Ti2MoAl (P4/mmm)

The starting structure is a calculated one from the Open Quantum Materials Database.

The geometry is from r2SCAN (our DFT code, 500 eV cutoff) under symmetry constraints. Values from the hybrid HSE06 (our DFT code) follow a separate relaxation.

Computing times, on virtual CPUs of a shared AMD EPYC server
Method | k-points | One run
r2SCAN (our DFT code) | 12×12×6 | 31 s on 1 CPU
r2SCAN+SOC (our DFT code) | 12×12×6 | 43 s on 1 CPU
MS1 (VASP) | 12×12×6 | not given
HSE06 (our DFT code) | 10×10×5 | 48 s on 2 CPUs
One run is the wall time to compute the 4-atom cell from scratch, at fixed geometry with those k-points, plus any analysis of its bands, orbitals and charges, which differs between methods.

The plasma energy is the unscreened one, from the bands' slopes on the Fermi surface, which was sampled on a fine grid of its own, and not on the k-mesh. It is not the plasmon's energy, which is shifted by transitions between bands. Among metals that have been measured, Drude fits to optical data mostly come within 10% of such values for simple and noble metals. They are up to about 40% lower for transition metals and their compounds, and lower still for strongly correlated ones. The mean over directions is a root mean square. The resistivity is only the part that phonons cause in a perfect, ordered crystal, by the Boltzmann equation with harmonic phonons and no thermal expansion. In tests, half of 74 compounds measured 1.1 to 2 times r2SCAN's value, or 1.2 to 2.1 times PBEsol's, in part from their defects. A quarter measured more, carbides often several times as much, and a few about a third less than was computed. The mean over directions is the inverse of the mean conductivity, and is near a polycrystal's value. HSE06 tends to make a metal's bands too wide and its moments too large, so a GGA is often nearer to measurement.

The crystal is tetragonal (P4/mmm). Its primitive cell in JSON:
{"lattice_angstrom": [[3.2479, 0.0, 0.0], [0.0, 3.2479, 0.0], [0.0, 0.0, 6.0838]], "species": ["Al", "Ti", "Ti", "Mo"], "fractional": [[0.5, 0.5, 0.5], [0.0, 0.0, 0.2345], [0.0, 0.0, 0.7655], [0.5, 0.5, 0.0]]}

At 0 K, r2SCAN finds no imaginary vibration in a supercell of 128 atoms.

Property | r2SCAN | HSE06
Formation energy (eV/atom) | −0.371 | −0.374
Volume per atom (Å³) | 16.04 | 15.97
Resistivity from phonons at 300 K (mean over directions), in μΩ cm | 27.4 | n/a
Drude plasma energy (mean over directions), in eV | 4.17 | n/a

It has no band gap in r2SCAN, and the states at the Fermi level are mainly Ti d and Mo d. It has none in HSE06 either. The force field EAM has no result, as it relaxes the crystal to another structure.